Relaxed structures: MgB4

In MgB4, one B atom in 32 (5-fold site) was replaced by Li, Be or Br. All runs used one cell of 40 atoms, in which the atoms and the lattice relaxed.

MgB4 (Pnma), relaxed in OFR2 (VASP):
{"group": "Pnma", "cell": {"a": 5.507, "b": 4.399, "c": 7.372}, "sites": [["B", "4c", 0.0499, 0.25, 0.6491], ["B", "4c", 0.2186, 0.25, 0.8493], ["B", "8d", 0.134, 0.058, 0.4377], ["Mg", "4c", 0.0388, 0.25, 0.1389]]}

MgB4 (Pnma), relaxed in r2SCANh (VASP):
{"group": "Pnma", "cell": {"a": 5.469, "b": 4.372, "c": 7.389}, "sites": [["B", "4c", 0.0522, 0.25, 0.6478], ["B", "4c", 0.2212, 0.25, 0.8477], ["B", "8d", 0.1331, 0.058, 0.4374], ["Mg", "4c", 0.0435, 0.25, 0.1388]]}

Li substituting for B (5-fold site) in MgB4 (Pnma), 1 in 32, relaxed in PBEsol (our DFT code):
40
Lattice="-5.6181 4.4408 0.0741 5.5303 4.3318 0.0194 0.0807 -4.4647 -7.4013" pbc="T T T"
Li 3.85 -0.152 -7.3
B 1.943 -0.283 -6.956
B 2.073 -1.973 -6.948
B -3.512 -0.236 -6.919
B 2.035 2.42 -6.894
Mg -0.149 -1.164 -6.349
B -4.33 1.083 -6.229
B -2.511 1.071 -6.235
B 1.196 1.061 -6.245
B 2.961 1.136 -6.21
Mg -0.054 3.037 -6.232
B -1.576 1.035 -4.757
B 4.001 0.998 -4.806
B 0.244 1.061 -4.772
B 0.225 5.411 -4.763
Mg 2.593 3.242 -4.696
Mg -3.024 3.259 -4.666
B -0.701 -0.32 -4.184
B 4.859 2.327 -4.183
B -0.794 2.384 -4.077
B -0.785 4.073 -4.118
B 0.749 0.2 -3.258
B -4.797 1.931 -3.238
B 0.703 1.884 -3.223
B 0.709 4.582 -3.224
B -0.222 -1.18 -2.684
Mg 2.99 1.066 -2.662
B 1.511 3.226 -2.574
B -0.301 3.259 -2.554
Mg -2.474 0.899 -2.483
B -4.033 3.296 -2.539
B 4.303 3.175 -1.314
B -3.088 3.336 -1.066
B 2.432 3.284 -1.097
B -1.27 3.356 -1.068
Mg 0.257 1.158 -1.034
Mg 0.179 5.495 -1.027
B -2.11 4.714 -0.381
B -2.123 6.449 -0.359
B -2.022 2.094 -0.233

Li substituting for B (5-fold site) in MgB4 (Pnma), 1 in 32, relaxed in LDA (VASP):
40
Lattice="-5.599 4.4064 0.0734 5.5149 4.3026 0.0177 0.0799 -4.4313 -7.3038" pbc="T T T"
Li 3.832 -0.16 -7.173
B 2.071 -1.954 -6.864
B 1.935 -0.279 -6.873
B -3.5 -0.233 -6.836
B 2.03 2.405 -6.811
Mg -0.125 -1.162 -6.263
B -4.32 1.077 -6.161
B 1.186 1.056 -6.179
Mg -0.03 3.035 -6.152
B -2.515 1.065 -6.148
B 2.939 1.13 -6.122
B -1.576 1.028 -4.683
B 3.982 0.993 -4.732
B 0.23 1.054 -4.719
B 0.213 5.374 -4.708
Mg -2.991 3.229 -4.606
Mg 2.61 3.224 -4.643
B -0.7 -0.317 -4.125
B 4.842 2.313 -4.123
B -0.781 4.043 -4.061
B -0.788 2.367 -4.021
B 0.752 0.199 -3.223
B -4.779 1.915 -3.2
B 0.706 1.87 -3.186
B 0.711 4.548 -3.188
B -0.204 -1.17 -2.64
Mg 2.949 1.068 -2.624
B 1.519 3.204 -2.555
B -0.281 3.233 -2.514
B -4.009 3.269 -2.517
Mg -2.5 0.894 -2.443
B 4.31 3.165 -1.277
B -3.061 3.311 -1.059
B 2.448 3.259 -1.093
Mg 0.221 1.13 -1.025
B -1.257 3.325 -1.044
Mg 0.148 5.459 -1.019
B -2.099 4.679 -0.376
B -2.108 6.4 -0.355
B -2.015 2.077 -0.22

Li substituting for B (5-fold site) in MgB4 (Pnma), 1 in 32, relaxed in r2SCAN (VASP):
40
Lattice="-5.6742 4.4407 0.0788 5.5854 4.3316 0.0214 0.0836 -4.4705 -7.3712" pbc="T T T"
Li 3.882 -0.18 -7.199
B 2.108 -1.971 -6.925
B 1.955 -0.286 -6.939
B -3.546 -0.234 -6.889
B 2.054 2.425 -6.861
Mg -0.112 -1.19 -6.321
B -4.37 1.086 -6.216
B -2.543 1.07 -6.198
B 1.206 1.058 -6.236
B 2.98 1.149 -6.168
Mg -0.013 3.051 -6.203
B 4.037 0.996 -4.769
B 0.24 1.054 -4.765
B -1.589 1.029 -4.723
Mg 2.657 3.252 -4.682
B 0.219 5.41 -4.749
Mg -3.024 3.242 -4.639
B -0.703 -0.326 -4.166
B 4.909 2.323 -4.158
B -0.793 2.379 -4.062
B -0.79 4.067 -4.102
B 0.761 0.194 -3.252
B -4.847 1.924 -3.221
B 0.712 1.877 -3.209
B 0.713 4.578 -3.209
B -0.211 -1.184 -2.66
Mg 2.975 1.076 -2.648
B 1.533 3.223 -2.58
Mg -2.54 0.892 -2.458
B -4.068 3.289 -2.539
B -0.291 3.25 -2.531
B 4.381 3.198 -1.271
B -3.112 3.335 -1.068
B 2.475 3.285 -1.107
Mg 0.225 1.105 -1.035
B -1.284 3.344 -1.048
Mg 0.129 5.506 -1.025
B -2.145 4.717 -0.389
B -2.142 6.445 -0.371
B -2.048 2.106 -0.203

Li substituting for B (5-fold site) in MgB4 (Pnma), 1 in 32, relaxed in OFR2 (VASP):
40
Lattice="-5.6876 4.4612 0.0785 5.6009 4.3546 0.0193 0.0838 -4.4908 -7.3555" pbc="T T T"
Li 3.898 -0.15 -7.202
B 2.105 -1.982 -6.91
B 1.961 -0.286 -6.928
B -3.558 -0.236 -6.876
B 2.06 2.439 -6.85
Mg -0.103 -1.198 -6.308
B -4.394 1.089 -6.212
B -2.555 1.075 -6.177
B 1.2 1.065 -6.232
Mg -0.012 3.064 -6.197
B 2.982 1.153 -6.149
B 4.037 1 -4.751
B 0.235 1.06 -4.763
B -1.605 1.034 -4.702
Mg 2.673 3.272 -4.674
B 0.215 5.435 -4.748
Mg -3.022 3.262 -4.63
B -0.708 -0.329 -4.157
B 4.917 2.335 -4.149
B -0.8 2.391 -4.051
B -0.794 4.085 -4.094
B 0.768 0.195 -3.246
B -4.849 1.931 -3.215
B 0.719 1.886 -3.203
B 0.725 4.6 -3.206
B -0.201 -1.192 -2.647
Mg 2.968 1.088 -2.643
B 1.551 3.239 -2.582
B -4.064 3.304 -2.539
B -0.282 3.268 -2.518
Mg -2.555 0.905 -2.449
B 4.4 3.213 -1.265
B -3.108 3.349 -1.072
B 2.491 3.306 -1.109
Mg 0.207 1.12 -1.036
B -1.272 3.368 -1.038
Mg 0.122 5.526 -1.024
B -2.141 4.743 -0.388
B -2.143 6.476 -0.364
B -2.042 2.11 -0.208

Li substituting for B (5-fold site) in MgB4 (Pnma), 1 in 32, relaxed in HSE06 (our DFT code):
40
Lattice="-5.6365 4.4313 0.0788 5.5472 4.3211 0.0248 0.081 -4.4629 -7.4048" pbc="T T T"
Li 3.849 -0.17 -7.275
B 2.094 -1.972 -6.951
B 1.947 -0.284 -6.965
B -3.523 -0.236 -6.916
B 2.033 2.414 -6.882
Mg -0.133 -1.177 -6.351
B -4.336 1.081 -6.23
B -2.515 1.066 -6.232
B 1.201 1.052 -6.247
B 2.973 1.136 -6.201
Mg -0.048 3.035 -6.232
B -1.572 1.024 -4.757
B 4.016 0.991 -4.797
B 0.249 1.05 -4.776
B 0.227 5.394 -4.761
Mg -3.028 3.243 -4.658
Mg 2.609 3.237 -4.692
B -0.697 -0.327 -4.185
B 4.878 2.314 -4.177
B -0.788 2.37 -4.078
B -0.785 4.057 -4.114
B 0.752 0.19 -3.262
B -4.82 1.919 -3.234
B 0.703 1.871 -3.219
B 0.702 4.563 -3.217
B -0.224 -1.184 -2.68
Mg 2.99 1.071 -2.663
B 1.511 3.214 -2.574
Mg -2.487 0.883 -2.488
B -0.304 3.239 -2.545
B -4.05 3.279 -2.538
B 4.334 3.193 -1.289
B -3.107 3.326 -1.063
B -1.286 3.333 -1.063
B 2.441 3.283 -1.101
Mg 0.257 1.108 -1.033
Mg 0.16 5.497 -1.023
B -2.132 4.704 -0.388
B -2.134 6.433 -0.371
B -2.04 2.106 -0.202

Be substituting for B (5-fold site) in MgB4 (Pnma), 1 in 32, relaxed in PBEsol (our DFT code):
40
Lattice="-5.4784 4.4271 0.0309 5.4659 4.4114 0.0084 0.0214 -4.4525 -7.4182" pbc="T T T"
B 2.011 -1.997 -6.939
B -3.446 -0.279 -6.914
B 2.002 -0.29 -6.923
B 2.036 2.441 -6.911
Mg -0.225 -1.131 -6.39
Mg -0.216 3.24 -6.382
B -4.256 1.067 -6.252
B -2.44 1.078 -6.3
B 3.004 1.099 -6.28
B 1.208 1.087 -6.25
B -1.523 1.08 -4.83
B 0.288 1.096 -4.782
B 3.949 1.089 -4.825
B 0.293 5.492 -4.78
Mg -2.971 3.332 -4.715
Mg 2.505 3.287 -4.712
B -0.705 -0.277 -4.174
B -0.732 2.448 -4.152
B 4.779 2.433 -4.183
B -0.717 4.149 -4.152
B 0.714 0.234 -3.231
B -4.716 1.94 -3.241
B 0.702 1.936 -3.221
B 0.732 4.651 -3.224
Mg 2.987 1.113 -2.667
B -0.275 -1.164 -2.637
Mg -2.454 1.087 -2.634
B -0.299 3.318 -2.592
B -3.943 3.309 -2.542
B 1.514 3.284 -2.55
B 4.272 3.198 -1.185
B -3.037 3.327 -1.059
B 2.427 3.289 -1.071
B -1.222 3.372 -1.111
Mg 0.262 1.129 -1.021
Mg 0.245 5.526 -1.007
B -2.059 4.694 -0.45
B -2.06 6.358 -0.45
B -1.99 2.024 -0.427
Be 3.533 4.648 -0.411

Be substituting for B (5-fold site) in MgB4 (Pnma), 1 in 32, relaxed in LDA (VASP):
40
Lattice="-5.4648 4.3953 0.0304 5.4528 4.3803 0.0084 0.021 -4.4208 -7.3215" pbc="T T T"
B 2.002 -1.982 -6.857
B -3.44 -0.276 -6.831
B 1.993 -0.287 -6.84
B 2.027 2.424 -6.828
Mg -0.194 -1.123 -6.3
Mg -0.185 3.222 -6.293
B -4.255 1.059 -6.186
B -2.452 1.07 -6.21
B 1.194 1.08 -6.184
B 2.977 1.092 -6.189
B -1.529 1.072 -4.752
B 0.269 1.088 -4.729
B 3.93 1.082 -4.748
Mg -2.933 3.304 -4.661
Mg 2.53 3.262 -4.657
B 0.274 5.453 -4.726
B -0.706 -0.275 -4.113
B -0.732 2.431 -4.091
B 4.764 2.415 -4.121
B -0.718 4.12 -4.091
B 0.716 0.232 -3.195
B -4.701 1.927 -3.206
B 0.704 1.923 -3.187
B 0.733 4.618 -3.189
B -0.256 -1.154 -2.594
Mg -2.48 1.073 -2.591
Mg 2.945 1.103 -2.628
B -3.923 3.285 -2.525
B -0.279 3.294 -2.549
B 1.522 3.262 -2.532
B 4.273 3.178 -1.155
B -3.01 3.303 -1.054
B -1.208 3.347 -1.082
B 2.441 3.266 -1.066
Mg 0.229 1.126 -1.014
Mg 0.209 5.488 -1.001
B -1.981 2.009 -0.412
Be 3.529 4.613 -0.392
B -2.049 4.66 -0.439
B -2.05 6.314 -0.439

Be substituting for B (5-fold site) in MgB4 (Pnma), 1 in 32, relaxed in r2SCAN (VASP):
40
Lattice="-5.536 4.4259 0.0308 5.5238 4.4108 0.0088 0.0212 -4.452 -7.3794" pbc="T T T"
B 2.031 -1.996 -6.909
B -3.481 -0.278 -6.882
B 2.019 -0.291 -6.89
B 2.059 2.442 -6.879
Mg -0.183 -1.137 -6.349
B -2.481 1.078 -6.254
Mg -0.171 3.246 -6.341
B -4.307 1.066 -6.239
B 1.212 1.088 -6.236
B 3.018 1.099 -6.231
B -1.546 1.08 -4.786
B 0.275 1.096 -4.772
B 3.984 1.089 -4.78
B 0.281 5.491 -4.769
Mg -2.957 3.326 -4.698
Mg 2.578 3.287 -4.696
B 4.828 2.433 -4.155
B -0.712 -0.277 -4.149
B -0.739 2.448 -4.125
B -0.724 4.148 -4.125
B 0.722 0.234 -3.219
B -4.766 1.939 -3.228
B 0.71 1.936 -3.209
B 0.741 4.651 -3.211
B -0.263 -1.164 -2.608
Mg -2.527 1.079 -2.611
Mg 2.968 1.112 -2.647
B -0.284 3.319 -2.563
B 1.539 3.284 -2.556
B -3.977 3.309 -2.549
B 4.332 3.205 -1.154
B -3.051 3.326 -1.068
B 2.469 3.288 -1.08
B -1.226 3.372 -1.085
Mg 0.214 1.122 -1.022
Mg 0.196 5.526 -1.009
B -2.009 2.022 -0.424
Be 3.566 4.645 -0.395
B -2.078 4.695 -0.447
B -2.077 6.358 -0.447

Be substituting for B (5-fold site) in MgB4 (Pnma), 1 in 32, relaxed in OFR2 (VASP):
40
Lattice="-5.555 4.4455 0.0309 5.5437 4.4315 0.0087 0.021 -4.4723 -7.3671" pbc="T T T"
B 2.032 -2.005 -6.901
B -3.498 -0.28 -6.871
B 2.023 -0.292 -6.88
B 2.062 2.453 -6.868
Mg -0.175 -1.139 -6.337
Mg -0.158 3.267 -6.333
B -4.334 1.071 -6.237
B -2.496 1.083 -6.236
B 1.205 1.094 -6.234
B 3.021 1.104 -6.212
B -1.563 1.085 -4.769
B 0.269 1.102 -4.772
B 3.987 1.095 -4.764
B 0.275 5.516 -4.768
Mg -2.954 3.331 -4.691
Mg 2.595 3.298 -4.686
B -0.72 -0.278 -4.139
B 4.84 2.445 -4.146
B -0.745 2.46 -4.118
B -0.731 4.167 -4.117
B 0.73 0.235 -3.215
B -4.777 1.947 -3.224
B 0.718 1.944 -3.205
B 0.749 4.672 -3.207
B -0.254 -1.169 -2.596
Mg -2.547 1.085 -2.605
Mg 2.965 1.11 -2.646
B -3.978 3.323 -2.553
B -0.277 3.333 -2.551
B 1.556 3.299 -2.559
B 4.36 3.22 -1.143
B -3.054 3.341 -1.073
B 2.487 3.306 -1.086
B -1.218 3.387 -1.075
Mg 0.203 1.129 -1.022
Mg 0.183 5.549 -1.006
B -2.011 2.03 -0.42
B -2.082 4.717 -0.446
Be 3.587 4.667 -0.39
B -2.081 6.386 -0.448

Be substituting for B (5-fold site) in MgB4 (Pnma), 1 in 32, relaxed in HSE06 (our DFT code):
40
Lattice="-5.4966 4.4198 0.0308 5.4854 4.4058 0.0108 0.0192 -4.448 -7.41" pbc="T T T"
B 2.022 -1.996 -6.931
B -3.456 -0.28 -6.906
B 2.012 -0.292 -6.912
B 2.046 2.435 -6.902
Mg -0.214 -1.135 -6.385
Mg -0.208 3.239 -6.375
B -2.448 1.074 -6.289
B 3.013 1.094 -6.265
B -4.267 1.062 -6.248
B 1.214 1.085 -6.244
B -1.525 1.078 -4.82
B 0.289 1.095 -4.78
B 3.966 1.088 -4.814
B 0.296 5.483 -4.777
Mg -2.969 3.324 -4.71
Mg 2.525 3.283 -4.706
B -0.704 -0.277 -4.169
B 4.798 2.428 -4.174
B -0.731 2.444 -4.146
B -0.715 4.144 -4.145
B 0.711 0.232 -3.228
B -4.737 1.937 -3.237
B 0.698 1.933 -3.215
B 0.731 4.642 -3.218
Mg 2.983 1.112 -2.662
B -0.277 -1.165 -2.628
Mg -2.475 1.083 -2.629
B -0.302 3.313 -2.582
B -3.961 3.303 -2.544
B 1.515 3.278 -2.549
B 4.29 3.198 -1.17
B -3.047 3.322 -1.062
B 2.437 3.285 -1.073
B -1.23 3.369 -1.106
Mg 0.246 1.111 -1.017
Mg 0.232 5.52 -1.002
B -2.069 4.688 -0.452
B -2.069 6.348 -0.452
B -2.001 2.021 -0.431
Be 3.539 4.643 -0.41
